Relaxed structures: HfSnPt2Se8

In HfSnPt2Se8, every Hf atom was replaced by Ti, Nb or Mo. Each began in the structure of HfSnPt2Se8, and the atoms and the lattice relaxed within its symmetry.

HfSnPt2Se8 (P2/m), relaxed in optB88-vdW (CP2K):
{"group": "P2/m", "cell": {"a": 6.488, "b": 3.819, "c": 11.807, "beta": 90.06}, "sites": [["Hf", "1h", 0.5, 0.5, 0.5], ["Pt", "1a", 0, 0, 0], ["Pt", "1c", 0, 0, 0.5], ["Se", "2m", 0.3137, 0, 0.1323], ["Se", "2m", 0.3269, 0, 0.6307], ["Se", "2n", 0.1461, 0.5, 0.8803], ["Se", "2n", 0.1488, 0.5, 0.377], ["Sn", "1e", 0.5, 0.5, 0]]}

TiSnPt2Se8 (P2/m), unstable to distortion according to a learned potential, relaxed in r2SCAN+rVV10 (our DFT code):
{"group": "P2/m", "cell": {"a": 6.368, "b": 3.715, "c": 11.688, "beta": 90.21}, "sites": [["Pt", "1a", 0, 0, 0], ["Pt", "1c", 0, 0, 0.5], ["Se", "2m", 0.315, 0, 0.1312], ["Se", "2m", 0.3315, 0, 0.6243], ["Se", "2n", 0.1474, 0.5, 0.8799], ["Se", "2n", 0.1577, 0.5, 0.3814], ["Sn", "1e", 0.5, 0.5, 0], ["Ti", "1h", 0.5, 0.5, 0.5]]}

TiSnPt2Se8 (P2/m), unstable to distortion according to a learned potential, relaxed in rVV10 (our DFT code):
{"group": "P2/m", "cell": {"a": 6.542, "b": 3.807, "c": 11.33, "beta": 90.39}, "sites": [["Pt", "1a", 0, 0, 0], ["Pt", "1c", 0, 0, 0.5], ["Se", "2m", 0.3147, 0, 0.1378], ["Se", "2m", 0.3346, 0, 0.629], ["Se", "2n", 0.1465, 0.5, 0.8744], ["Se", "2n", 0.1605, 0.5, 0.3771], ["Sn", "1e", 0.5, 0.5, 0], ["Ti", "1h", 0.5, 0.5, 0.5]]}

TiSnPt2Se8 (P2/m), unstable to distortion according to a learned potential, relaxed in optB88-vdW (CP2K):
{"group": "P2/m", "cell": {"a": 6.496, "b": 3.786, "c": 11.526, "beta": 90.36}, "sites": [["Pt", "1a", 0, 0, 0], ["Pt", "1c", 0, 0, 0.5], ["Se", "2m", 0.3142, 0, 0.1353], ["Se", "2m", 0.3343, 0, 0.6267], ["Se", "2n", 0.146, 0.5, 0.8762], ["Se", "2n", 0.1604, 0.5, 0.3792], ["Sn", "1e", 0.5, 0.5, 0], ["Ti", "1h", 0.5, 0.5, 0.5]]}

NbSnPt2Se8 (P2/m), unstable to distortion according to a learned potential, relaxed in r2SCAN+rVV10 (our DFT code):
{"group": "P2/m", "cell": {"a": 6.413, "b": 3.714, "c": 11.729, "beta": 90.39}, "sites": [["Nb", "1h", 0.5, 0.5, 0.5], ["Pt", "1a", 0, 0, 0], ["Pt", "1c", 0, 0, 0.5], ["Se", "2m", 0.3148, 0, 0.1303], ["Se", "2m", 0.3271, 0, 0.6272], ["Se", "2n", 0.1471, 0.5, 0.8807], ["Se", "2n", 0.1586, 0.5, 0.3806], ["Sn", "1e", 0.5, 0.5, 0]]}

NbSnPt2Se8 (P2/m), unstable to distortion according to a learned potential, relaxed in rVV10 (our DFT code):
{"group": "P2/m", "cell": {"a": 6.59, "b": 3.802, "c": 11.406, "beta": 90.44}, "sites": [["Nb", "1h", 0.5, 0.5, 0.5], ["Pt", "1a", 0, 0, 0], ["Pt", "1c", 0, 0, 0.5], ["Se", "2m", 0.3138, 0, 0.1364], ["Se", "2m", 0.3302, 0, 0.6317], ["Se", "2n", 0.1466, 0.5, 0.8754], ["Se", "2n", 0.1614, 0.5, 0.3765], ["Sn", "1e", 0.5, 0.5, 0]]}

NbSnPt2Se8 (P2/m), unstable to distortion according to a learned potential, relaxed in optB88-vdW (CP2K):
{"group": "P2/m", "cell": {"a": 6.536, "b": 3.783, "c": 11.633, "beta": 90.39}, "sites": [["Nb", "1h", 0.5, 0.5, 0.5], ["Pt", "1a", 0, 0, 0], ["Pt", "1c", 0, 0, 0.5], ["Se", "2m", 0.3136, 0, 0.1337], ["Se", "2m", 0.33, 0, 0.6289], ["Se", "2n", 0.146, 0.5, 0.8776], ["Se", "2n", 0.1613, 0.5, 0.3787], ["Sn", "1e", 0.5, 0.5, 0]]}

MoSnPt2Se8 (P2/m), unstable to distortion according to a learned potential, relaxed in rVV10 (our DFT code):
{"group": "P2/m", "cell": {"a": 6.667, "b": 3.765, "c": 11.127, "beta": 91.11}, "sites": [["Mo", "1h", 0.5, 0.5, 0.5], ["Pt", "1a", 0, 0, 0], ["Pt", "1c", 0, 0, 0.5], ["Se", "2m", 0.3143, 0, 0.1391], ["Se", "2m", 0.3335, 0, 0.6288], ["Se", "2n", 0.1458, 0.5, 0.8718], ["Se", "2n", 0.1685, 0.5, 0.3792], ["Sn", "1e", 0.5, 0.5, 0]]}

MoSnPt2Se8 (P2/m), unstable to distortion according to a learned potential, relaxed in optB88-vdW (CP2K):
{"group": "P2/m", "cell": {"a": 6.618, "b": 3.748, "c": 11.295, "beta": 91.07}, "sites": [["Mo", "1h", 0.5, 0.5, 0.5], ["Pt", "1a", 0, 0, 0], ["Pt", "1c", 0, 0, 0.5], ["Se", "2m", 0.3141, 0, 0.137], ["Se", "2m", 0.3332, 0, 0.6268], ["Se", "2n", 0.1453, 0.5, 0.8736], ["Se", "2n", 0.1681, 0.5, 0.3807], ["Sn", "1e", 0.5, 0.5, 0]]}
